Relaxed structures: CsKO

One point defect at a time was put into CsKO: K vacancy; K-on-Cs antisite. The perfect cell has 48 atoms. Its lattice was held, and the atoms relaxed.

A neutral K vacancy in CsKO (F-43m), 48-atom cell, spin-polarized, relaxed in LDA (VASP):
{"group": "I-43m", "cell": {"a": 13.187}, "sites": [["Cs", "8c", 0.2245, 0.2245, 0.7755], ["Cs", "12d", 0, 0.25, 0.5], ["Cs", "12e", 0, 0, 0.231], ["K", "6b", 0, 0, 0.5], ["K", "24g", 0.0247, 0.254, 0.254], ["O", "8c", 0.1512, 0.1512, 0.1512], ["O", "24g", 0.1163, 0.1163, 0.6267]]}

A neutral K-on-Cs antisite in CsKO (F-43m), 48-atom cell, relaxed in LDA (VASP):
{"group": "I-43m", "cell": {"a": 13.187}, "sites": [["Cs", "6b", 0, 0, 0.5], ["Cs", "24g", 0.0012, 0.2488, 0.2488], ["K", "2a", 0, 0, 0], ["K", "8c", 0.249, 0.249, 0.751], ["K", "12d", 0, 0.25, 0.5], ["K", "12e", 0, 0, 0.2412], ["O", "8c", 0.1169, 0.1169, 0.8831], ["O", "24g", 0.1243, 0.3727, 0.6273]]}
